Relaxed structures: ZnGa2Se4

Shear strain was applied to ZnGa2Se4 between [110] and [001]. The strain is the decrease of the right angle between them, in hundredths of a radian. Only the atoms relaxed in the strained cells.

ZnGa2Se4 (I-4), +0.75% shear strain between [110] and [001], relaxed in PBEsol (GPAW):
7
Lattice="0.0204 5.4468 -3.896 0.0204 5.4468 3.896 3.8756 -5.4322 0" pbc="T T T"
Ga 0.023 5.447 -3.892
Se 0.153 3.975 -1.959
Se 1.936 1.472 -0.137
Zn 0.025 5.447 -0.004
Se 1.98 6.92 0.137
Ga 1.961 2.731 1.948
Se 3.754 -1.444 1.96

ZnGa2Se4 (I-4), +1.5% shear strain between [110] and [001], relaxed in PBEsol (GPAW):
7
Lattice="0.0409 5.4468 -3.896 0.0409 5.4468 3.896 3.8551 -5.4176 0" pbc="T T T"
Ga 0.046 5.447 -3.888
Se 0.168 3.97 -1.959
Se 1.936 1.478 -0.137
Zn 0.049 5.447 -0.008
Se 2.001 6.928 0.137
Ga 1.974 2.738 1.947
Se 3.749 -1.424 1.959

ZnGa2Se4 (I-4), +2.25% shear strain between [110] and [001], relaxed in PBEsol (GPAW):
7
Lattice="0.0613 5.4468 -3.896 0.0613 5.4468 3.896 3.8347 -5.4029 0" pbc="T T T"
Ga 0.069 5.446 -3.884
Se 0.183 3.964 -1.959
Se 1.936 1.484 -0.136
Zn 0.074 5.447 -0.011
Se 2.021 6.937 0.137
Ga 1.987 2.745 1.947
Se 3.744 -1.402 1.959
